Relaxed structures: CuInSn2O6

A uniaxial stress strained CuInSn2O6 along [11-20]. Positive strain is tensile. Indices refer to the conventional cell of the ordered crystal (R3). The atoms and the rest of the lattice relaxed, so that the only stress is the imposed one.

CuInSn2O6 (R3), relaxed in PBEsol (VASP):
{"group": "R3", "cell": {"a": 5.409, "c": 14.699}, "sites": [["Cu", "3a", 0, 0, 0.5983], ["In", "3a", 0, 0, 0.3616], ["O", "9b", 0.0085, 0.3143, 0.7612], ["O", "9b", 0.0465, 0.6876, 0.9177], ["Sn", "3a", 0, 0, 0.1546], ["Sn", "3a", 0, 0, 0.8487]]}

CuInSn2O6 (R3), relaxed in vdW-DF-cx (SIESTA):
{"group": "R3", "cell": {"a": 5.497, "c": 14.511}, "sites": [["Cu", "3a", 0, 0, 0.392], ["In", "3a", 0, 0, 0.6354], ["O", "9b", 0.0152, 0.7116, 0.7487], ["O", "9b", 0.0384, 0.3578, 0.91], ["Sn", "3a", 0, 0, 0.1479], ["Sn", "3a", 0, 0, 0.8486]]}

CuInSn2O6 (R3), -2% uniaxial strain along [11-20], relaxed in r2SCAN (VASP):
10
Lattice="2.6504 -1.5727 4.9446 0.0017 3.1471 4.9443 -2.6467 -1.5724 4.9426" pbc="T T T"
Sn 0.002 0.017 2.257
Cu -0.027 -0.013 5.928
O -0.879 -1.823 6.17
O 1.977 0.121 6.179
O -1.061 1.707 6.173
O 0.991 -1.607 8.473
O -1.848 -0.082 8.474
O 0.844 1.698 8.478
In 0.018 0.001 9.494
Sn 0.009 -0.008 12.533

CuInSn2O6 (R3), -2% uniaxial strain along [11-20], relaxed in PBEsol (VASP):
10
Lattice="2.6514 -1.5738 4.9347 0.0007 3.15 4.9351 -2.6499 -1.5737 4.9339" pbc="T T T"
Sn 0.001 0.018 2.243
Cu -0.028 -0.013 5.944
O -0.864 -1.805 6.148
O 1.952 0.127 6.157
O -1.056 1.683 6.152
O 0.999 -1.614 8.466
O -1.86 -0.086 8.466
O 0.844 1.71 8.471
In 0.017 0.001 9.463
Sn 0.006 -0.008 12.51

CuInSn2O6 (R3), -2% uniaxial strain along [11-20], relaxed in vdW-DF-cx (SIESTA):
10
Lattice="2.6925 -1.6034 4.8745 -0.0008 3.1964 4.8714 -2.695 -1.604 4.8757" pbc="T T T"
Sn -0.003 0.015 2.167
Cu -0.023 -0.019 5.729
O -0.854 -1.831 6.073
O 1.961 0.142 6.074
O -1.084 1.673 6.072
O 1.058 -1.674 8.432
O -1.94 -0.119 8.426
O 0.855 1.78 8.43
In 0.013 -0.005 9.303
Sn 0 -0.018 12.402

CuInSn2O6 (R3), -1% uniaxial strain along [11-20], relaxed in r2SCAN (VASP):
10
Lattice="2.6764 -1.5661 4.9275 0.0006 3.1346 4.928 -2.6748 -1.5659 4.9267" pbc="T T T"
Sn 0.001 0.009 2.247
Cu -0.016 -0.006 5.913
O -0.893 -1.811 6.151
O 1.993 0.118 6.156
O -1.083 1.697 6.153
O 1.005 -1.6 8.446
O -1.867 -0.083 8.445
O 0.858 1.689 8.449
In 0.009 0.001 9.457
Sn 0.004 -0.002 12.493

CuInSn2O6 (R3), -1% uniaxial strain along [11-20], relaxed in PBEsol (VASP):
10
Lattice="2.6778 -1.5678 4.9168 0 3.1363 4.9171 -2.6776 -1.5677 4.9168" pbc="T T T"
Sn 0 0.009 2.233
Cu -0.015 -0.007 5.926
O -0.877 -1.792 6.128
O 1.968 0.123 6.132
O -1.077 1.671 6.13
O 1.013 -1.608 8.438
O -1.88 -0.088 8.437
O 0.858 1.7 8.44
In 0.008 0 9.423
Sn 0.002 -0.004 12.468

CuInSn2O6 (R3), -1% uniaxial strain along [11-20], relaxed in vdW-DF-cx (SIESTA):
10
Lattice="2.7207 -1.5956 4.8565 -0.0008 3.1845 4.8547 -2.7218 -1.5954 4.8573" pbc="T T T"
Sn -0.001 0.007 2.157
Cu -0.012 -0.01 5.711
O -0.865 -1.816 6.051
O 1.979 0.141 6.052
O -1.104 1.666 6.05
O 1.074 -1.664 8.402
O -1.957 -0.118 8.398
O 0.871 1.774 8.4
In 0.006 -0.003 9.263
Sn 0 -0.01 12.36

CuInSn2O6 (R3), +1% uniaxial strain along [11-20], relaxed in r2SCAN (VASP):
10
Lattice="2.7298 -1.5546 4.8954 -0.0001 3.1077 4.8949 -2.7295 -1.5544 4.8953" pbc="T T T"
Sn 0 -0.009 2.23
Cu 0.015 0.009 5.879
O -0.918 -1.787 6.116
O 2.031 0.11 6.111
O -1.124 1.673 6.114
O 1.032 -1.588 8.394
O -1.911 -0.087 8.395
O 0.885 1.668 8.391
In -0.008 -0.001 9.384
Sn -0.002 0.003 12.416

CuInSn2O6 (R3), +1% uniaxial strain along [11-20], relaxed in PBEsol (VASP):
10
Lattice="2.7322 -1.5557 4.8827 0.0005 3.1105 4.8822 -2.7313 -1.5557 4.8822" pbc="T T T"
Sn 0 -0.008 2.214
Cu 0.015 0.008 5.885
O -0.899 -1.767 6.089
O 2.004 0.117 6.086
O -1.115 1.649 6.088
O 1.042 -1.595 8.382
O -1.922 -0.091 8.383
O 0.888 1.682 8.38
In -0.007 0 9.345
Sn -0.001 0.004 12.384

CuInSn2O6 (R3), +1% uniaxial strain along [11-20], relaxed in vdW-DF-cx (SIESTA):
10
Lattice="2.7781 -1.5784 4.8169 0.002 3.1636 4.818 -2.7743 -1.5785 4.8146" pbc="T T T"
Sn 0.002 -0.007 2.135
Cu 0.014 0.01 5.662
O -0.884 -1.786 6.001
O 2.019 0.143 6.001
O -1.137 1.652 6.002
O 1.105 -1.642 8.334
O -1.995 -0.115 8.338
O 0.906 1.766 8.336
In -0.004 0.003 9.173
Sn 0.004 0.01 12.265

CuInSn2O6 (R3), +2% uniaxial strain along [11-20], relaxed in r2SCAN (VASP):
10
Lattice="2.7567 -1.5484 4.8786 -0.0003 3.0964 4.8786 -2.7567 -1.548 4.8787" pbc="T T T"
Sn 0 -0.016 2.221
Cu 0.027 0.017 5.859
O -0.928 -1.775 6.096
O 2.05 0.108 6.088
O -1.143 1.665 6.094
O 1.046 -1.581 8.367
O -1.934 -0.088 8.371
O 0.899 1.661 8.362
In -0.015 0 9.346
Sn -0.004 0.008 12.376

CuInSn2O6 (R3), +2% uniaxial strain along [11-20], relaxed in PBEsol (VASP):
10
Lattice="2.7602 -1.5496 4.8658 0.0015 3.0986 4.8648 -2.7575 -1.5498 4.8642" pbc="T T T"
Sn 0.001 -0.016 2.205
Cu 0.03 0.016 5.864
O -0.907 -1.755 6.069
O 2.024 0.114 6.062
O -1.132 1.638 6.067
O 0.904 1.673 8.35
O 1.057 -1.588 8.353
O -1.943 -0.093 8.357
In -0.013 0 9.305
Sn 0 0.008 12.342

CuInSn2O6 (R3), +2% uniaxial strain along [11-20], relaxed in vdW-DF-cx (SIESTA):
10
Lattice="2.8076 -1.5703 4.7982 0.0044 3.1535 4.7998 -2.7998 -1.5709 4.7934" pbc="T T T"
Sn 0.004 -0.015 2.124
Cu 0.031 0.02 5.633
O -0.892 -1.771 5.977
O 2.041 0.143 5.978
O -1.151 1.645 5.98
O 1.12 -1.631 8.301
O -2.014 -0.115 8.312
O 0.923 1.761 8.305
In -0.009 0.007 9.129
Sn 0.008 0.018 12.218

CuInSn2O6 (R3), +2% uniaxial strain along [11-20], other dimensions held, relaxed in r2SCAN (VASP):
10
Lattice="2.7567 -1.5604 4.9111 0 3.1207 4.9111 -2.7567 -1.5604 4.9111" pbc="T T T"
Sn 0 -0.011 2.24
Cu 0.017 0.012 5.919
O -0.927 -1.793 6.139
O 2.052 0.111 6.134
O -1.138 1.681 6.139
O 1.038 -1.591 8.412
O -1.927 -0.084 8.414
O 0.897 1.669 8.408
In -0.01 0 9.41
Sn -0.002 0.006 12.452

CuInSn2O6 (R3), +2% uniaxial strain along [11-20], other dimensions held, relaxed in PBEsol (VASP):
10
Lattice="2.7588 -1.5616 4.8996 0 3.1232 4.8996 -2.7588 -1.5616 4.8996" pbc="T T T"
Sn 0 -0.011 2.226
Cu 0.019 0.01 5.932
O -0.908 -1.772 6.115
O 2.022 0.117 6.11
O -1.129 1.653 6.115
O 1.046 -1.597 8.4
O -1.937 -0.088 8.403
O 0.899 1.681 8.397
In -0.011 0 9.375
Sn -0.002 0.006 12.423

CuInSn2O6 (R3), +2% uniaxial strain along [11-20], other dimensions held, relaxed in vdW-DF-cx (SIESTA):
10
Lattice="2.8037 -1.587 4.8364 0 3.174 4.8364 -2.8037 -1.587 4.8364" pbc="T T T"
Sn 0.001 -0.012 2.15
Cu 0.017 0.01 5.712
O -0.897 -1.794 6.032
O 2.038 0.138 6.027
O -1.153 1.655 6.031
O 1.105 -1.647 8.355
O -2.011 -0.114 8.363
O 0.914 1.758 8.355
In -0.011 0 9.212
Sn -0.002 0.006 12.31
